Relaxed structures: Zn2GeO4

In Zn2GeO4, every Zn atom was replaced by Mg or Cd. Each began in the structure of Zn2GeO4, and the atoms and the lattice relaxed within its symmetry.

Zn2GeO4 (I-42d), relaxed in PBEsol (Quantum ESPRESSO):
{"group": "I-42d", "cell": {"a": 7.126, "c": 6.628}, "sites": [["Ge", "4a", 0, 0, 0], ["O", "16e", 0.0137, 0.2098, 0.8581], ["Zn", "8d", 0.1513, 0.75, 0.625]]}

Zn2GeO4 (I-42d), relaxed in SG4 (VASP):
{"group": "I-42d", "cell": {"a": 7.146, "c": 6.627}, "sites": [["Ge", "4a", 0, 0, 0], ["O", "16e", 0.0131, 0.209, 0.8581], ["Zn", "8d", 0.1529, 0.75, 0.625]]}

Zn2GeO4 (I-42d), relaxed in PBEsol+U (VASP):
{"group": "I-42d", "cell": {"a": 6.941, "c": 6.578}, "sites": [["Ge", "4a", 0, 0, 0], ["O", "16e", 0.0203, 0.2127, 0.8537], ["Zn", "8d", 0.141, 0.75, 0.625]]}

Mg2GeO4 (I-42d), relaxed in SG4 (VASP):
{"group": "I-42d", "cell": {"a": 7.098, "c": 6.686}, "sites": [["Ge", "4a", 0, 0, 0], ["Mg", "8d", 0.1605, 0.75, 0.625], ["O", "16e", 0.0025, 0.2108, 0.8599]]}

Mg2GeO4 (I-42d), relaxed in PBEsol+U (VASP):
{"group": "I-42d", "cell": {"a": 7.106, "c": 6.698}, "sites": [["Ge", "4a", 0, 0, 0], ["Mg", "8d", 0.1586, 0.75, 0.625], ["O", "16e", 0.0044, 0.2102, 0.8592]]}

Cd2GeO4 (I-42d), relaxed in SG4 (VASP):
{"group": "I-42d", "cell": {"a": 7.662, "c": 6.872}, "sites": [["Cd", "8d", 0.1979, 0.75, 0.625], ["Ge", "4a", 0, 0, 0], ["O", "16e", 0.0214, 0.7008, 0.3757]]}

Cd2GeO4 (I-42d), relaxed in PBEsol+U (VASP):
{"group": "I-42d", "cell": {"a": 7.651, "c": 6.879}, "sites": [["Cd", "8d", 0.1955, 0.75, 0.625], ["Ge", "4a", 0, 0, 0], ["O", "16e", 0.0203, 0.7014, 0.3757]]}

Cd2GeO4 (I-42d), relaxed in r2SCAN (VASP):
{"group": "I-42d", "cell": {"a": 7.666, "c": 6.908}, "sites": [["Cd", "8d", 0.1965, 0.75, 0.625], ["Ge", "4a", 0, 0, 0], ["O", "16e", 0.0217, 0.6998, 0.3757]]}
